Crystal record: Cs2SbOF5 (I4mm)

The starting structure is a calculated one from the Alexandria database (agm005167577).

Method
The geometry is from r2SCAN (our DFT code, 500 eV cutoff) under symmetry constraints. Single-point runs followed with G0W0@HSE06 (VASP).

Computing times, on virtual CPUs of a shared Intel Xeon server
Method | k-points | One run
r2SCAN (our DFT code) | 6×6×6 | 2.1 min on 1 CPU
r2SCAN (our DFT code, second run) | 6×6×6 | 68 s on 1 CPU
HSE06 (VASP) | 3×3×3 | not given
HSEsol (VASP) | 3×3×3 | not given
G0W0@HSE06 (VASP) | 3×3×3 | not given
evGW0@r2SCAN (VASP) | 3×3×3 | not given
G0W0+BSE (VASP) | 5×5×5 | not given
One run is the wall time to compute the 9-atom cell from scratch, at fixed geometry with those k-points, plus any analysis of its bands, orbitals and charges, which differs between methods. The time of a method with +BSE in its name includes its semilocal bands and screening, but not the run whose gap it borrows.

The G0W0@HSE06 gap is rough, as its basis and k-mesh aren't fully converged. Spin-orbit coupling is left out of the properties listed below, though the crystal holds Sb.

Structure
The crystal is tetragonal (I4mm). Its primitive cell in JSON:
{"lattice_angstrom": [[-3.1651, 3.1651, 4.9002], [3.1651, -3.1651, 4.9002], [3.1651, 3.1651, -4.9002]], "species": ["O", "F", "F", "F", "F", "F", "Sb", "Cs", "Cs"], "fractional": [[0.0541, 0.0541, 0.0], [0.4408, 0.4408, 0.0], [0.4821, 0.4821, 0.4323], [0.4821, 0.0498, 0.0], [0.0498, 0.0498, 0.5677], [0.0498, 0.4821, 0.0], [0.2414, 0.2414, 0.0], [0.5005, 0.0005, 0.5], [0.0005, 0.5005, 0.5]]}

Properties
Property | r2SCAN | G0W0@HSE06
Band gap (eV) | 3.97 | 7.21
Formation energy (eV/atom) | −2.652 | n/a
Volume per atom (Å³) | 21.82 | n/a
Mean static permittivity | 5.5 | n/a

In r2SCAN the gap is nearly direct; the valence edge is mainly O p. In GPAW, PBEsol gives a volume per atom of 20.55 Å³ (while in our DFT code it gives 21.64 Å³). The self-consistent evGW0@r2SCAN in the program VASP gives a band gap of 7.24 eV. Local-orbital LDA in the program CP2K disagrees on the volume per atom, giving 19.91 Å³. Excitons were added by the Bethe-Salpeter equation (G0W0+BSE, in VASP), on r2SCAN bands moved rigidly to the gap of G0W0@HSE06. In tests, such excitons' binding energies lay 10 to 90% above those of published calculations. The ions are held still. In a polar crystal their screening weakens the real binding, at times severalfold if it is well under 1 eV. The equation's k-mesh and limited bands can put its refractive index 5% off, or 10% near the absorption edge. Too narrow a borrowed gap puts the excitons too low by as much, and an index too high. In G0W0+BSE, the lowest direct exciton's binding energy is 3.04 eV, the lowest bright exciton's energy is 4.21 eV and the mean refractive index at 589 nm is 1.46. The binding energy counts from the smallest direct gap, and that exciton is bright.

Stability
At 0 K, r2SCAN finds no imaginary vibration at the zone centre.